Trigonal SrAs2Sc2O7 from first principles

SrAs2Sc2O7 was modelled from SrBi2Al2O7 (R32) by replacing Al by Sc, then replacing Bi by As.

r2SCAN: meta-GGA DFT (our DFT code), gave the structure
HSE06: hybrid DFT (VASP), at the r2SCAN geometry
PBEsol: plane-wave DFT (our DFT code), relaxed for itself
MACE-MPA-0: machine-learned potential, relaxed for itself

Computing times, on virtual CPUs of a shared AMD EPYC server
Method | k-points | One run
r2SCAN (our DFT code) | 5×5×5 | 57 s on 1 CPU
PBEsol (our DFT code) | 5×5×5 | 39 s on 1 CPU
r2SCAN+D3(BJ) (our DFT code) | 5×5×5 | 31 s on 1 CPU
TASK (VASP) | 5×5×5 | not given
HSE06 (VASP) | 3×3×3 | not given
HSE06+BSE (VASP) | 5×5×5 | not given
MACE-MPA-0 | n/a | under 1 s on 1 CPU
One run is the wall time to compute the 12-atom cell from scratch, at fixed geometry with those k-points, plus any analysis of its bands, orbitals and charges, which differs between methods. The time of a method with +BSE in its name includes its semilocal bands and screening, but not the run whose gap it borrows.

Property | Method and value
Band gap (eV) | r2SCAN gives 4.45, HSE06 gives 5.33, PBEsol gives 3.99
Formation energy (eV/atom) | r2SCAN gives −2.613, PBEsol gives −2.465, MACE-MPA-0 gives −2.573
Volume per atom (Å³) | r2SCAN gives 17.93, PBEsol gives 17.74, MACE-MPA-0 gives 18.99
Mean static permittivity | r2SCAN gives 7.1, PBEsol gives 7.6
Bulk modulus (GPa) | PBEsol gives 49
Harmonic-mean hole mass (m_e) | r2SCAN gives 2.04, PBEsol gives 2.08
Mean electronic permittivity | r2SCAN gives 3.11, PBEsol gives 3.33
Shear modulus (GPa) | PBEsol gives 13

In r2SCAN the gap is indirect; the valence edge is mainly O p and As p. Excitons were added by the Bethe-Salpeter equation (HSE06+BSE, in VASP), on PBEsol bands moved rigidly to the gap of HSE06. In tests, such excitons' binding energies lay up to 35% above those of published calculations. The ions are held still. In a polar crystal their screening weakens the real binding, at times severalfold if it is well under 1 eV. The equation's k-mesh and limited bands can put its refractive index 5% off, or 10% near the absorption edge. HSE06's gap is often 1 to 3 eV too narrow in a wide-gap crystal, and about 1 eV in a thin film, which puts the excitons too low by as much, and an index up to 15% too high. In HSE06+BSE, the lowest direct exciton's binding energy is 1.16 eV, the lowest bright exciton's energy is 4.41 eV and the mean refractive index at 589 nm is 1.92. The binding energy counts from the smallest direct gap, and that exciton is bright.

At 0 K, r2SCAN finds no imaginary vibration at the zone centre, though MACE-MPA-0 finds it unstable, with imaginary vibration at the zone centre (down to 52i cm⁻¹).

{"space_group": "R32 (No. 155, hexagonal axes)", "abc_angstrom": [5.501, 5.501, 24.635], "angles": [90, 90, 120], "sites": [["O", "3b", 0, 0, 0.5], ["O", "18f", 0.3965, 0.0388, 0.0629], ["Sc", "6c", 0, 0, 0.4235], ["Sr", "3a", 0, 0, 0], ["As", "6c", 0, 0, 0.235]]}

Sr has 6 O at 2.60 Å; Sc has 4 O at 1.88 to 2.01 Å; As has 3 O at 1.78 Å.